Trigonal Co3Si2Ge from first principles

Co3Si2Ge was derived from CoSi (Pm-3m) by replacing 33.3% of the Si by Ge in an ordered pattern.

Method
Structure relaxed by r2SCAN in the program VASP. Also run on that structure: the hybrid HSE06 (VASP). Relaxed separately: PBEsol (VASP).

Computing times, on virtual CPUs of a shared Intel Xeon server
Method | k-points | One run
r2SCAN (VASP) | 10×10×7 | not given
r2SCAN (GPAW) | 10×10×7 | 2.7 min on 8 CPUs
PBEsol (VASP) | 10×10×7 | not given
r2SCAN+SOC (VASP) | 10×10×7 | not given
MS2 (VASP) | 10×10×7 | not given
mBEEF (VASP) | 10×10×7 | not given
HSE12 (VASP) | 8×8×6 | not given
HSE06 (VASP) | 8×8×6 | not given
RPA@PBEsol (VASP) | n/a | not given
PBEsol+DMFT (w2dynamics) | 14×14×10 | not given
One run is the wall time to compute the 6-atom cell from scratch, at fixed geometry with those k-points, plus any analysis of its bands, orbitals and charges, which differs between methods. HSE12 (VASP) takes its exact exchange from every second k-point along each axis. HSE06 (VASP) takes its exact exchange from every second k-point along each axis. The RPA's time for a cell covers about twenty starts of its program, on the primitive cell and several k-meshes, which count as one run. DMFT's k-points and times are for primitive cells, which can have fewer atoms, and one run covers its bands and all the iterations of its loop.

A machine-learned potential finds that this structure, once disturbed, distorts and gains at least 83 meV per atom. r2SCAN tends to overstate a metal's moments. HSE06 tends to make a metal's bands too wide and its moments too large, so a GGA is often nearer to measurement. Bulk Co3Si2Ge was computed with parallel spins. At its relaxed geometry under PBEsol, the lower of two antiparallel starts ends within 15 meV per magnetic atom, so the true order is left open. That test may not hold for r2SCAN, which finds much larger moments.

Structure
The crystal is trigonal (P-3m1). Its primitive cell in fractional coordinates:
a, b, c = 3.962, 3.962, 4.898 Å; α, β, γ = 90°, 90°, 120°
Ge 0 0 0.5
Si 0.3333 0.6667 0.8413
Si 0.6667 0.3333 0.1587
Co 0 0 0
Co 0.3333 0.6667 0.3264
Co 0.6667 0.3333 0.6736

Properties
Property | Method and value
Formation energy (eV/atom) | r2SCAN gives −0.181, PBEsol gives −0.367
Spin moment per atom (μB) | r2SCAN gives 0.46, HSE06 gives 0.47, PBEsol gives 0.26
Volume per atom (Å³) | r2SCAN gives 11.10, PBEsol gives 10.95
Bulk modulus (GPa) | r2SCAN gives 208

It has no band gap in r2SCAN, and the states at the Fermi level are mainly Co d. It has none in HSE12 or HSE06 either. Dynamical mean-field theory (PBEsol+DMFT in w2dynamics; U = 7.3 eV and J = 0.88 eV on Co d) describes the paramagnet at 600 K. Such results depend on U and J. The paramagnet is a Fermi liquid. It has a mass enhancement of 1.5 and no large unscreened d moment.

Stability
At 0 K, PBEsol finds it unstable against strain. The RPA's numerical error is about 5 meV per atom in a crystal with a clear gap and 15 in one without (40 in a magnetic metal), or at times three times that, so it doesn't resolve smaller differences. Its formation energies count from magnetic elements whose own energies can be 0.1 to 0.2 eV per atom off. In RPA@PBEsol (VASP), at the r2SCAN geometry and so with some strain energy, this crystal's formation energy from the elements is −0.116 eV/atom.